Relaxed structures: Au

The amount of Ga in Au was varied, by putting it in place of one Au atom in cells of 27, 16 and 8 atoms. In each cell the atoms and the lattice relaxed.

Ga substituting for Au in Au (Fm-3m), 3.7% Ga, relaxed in PBE (VASP):
{"group": "Fm-3m", "cell": {"a": 12.463}, "sites": [["Au", "24e", 0, 0, 0.3337], ["Au", "32f", 0.1668, 0.1668, 0.3332], ["Au", "48h", 0, 0.1653, 0.1653], ["Ga", "4a", 0, 0, 0]]}

Ga substituting for Au in Au (Fm-3m), 6.25% Ga, relaxed in PBE (VASP):
{"group": "Im-3m", "cell": {"a": 8.301}, "sites": [["Au", "6b", 0, 0, 0.5], ["Au", "24h", 0, 0.2481, 0.2481], ["Ga", "2a", 0, 0, 0]]}

Ga substituting for Au in Au (Fm-3m), 12.5% Ga, relaxed in PBE (VASP):
{"group": "Fm-3m", "cell": {"a": 8.296}, "sites": [["Au", "4b", 0, 0, 0.5], ["Au", "24d", 0, 0.25, 0.25], ["Ga", "4a", 0, 0, 0]]}
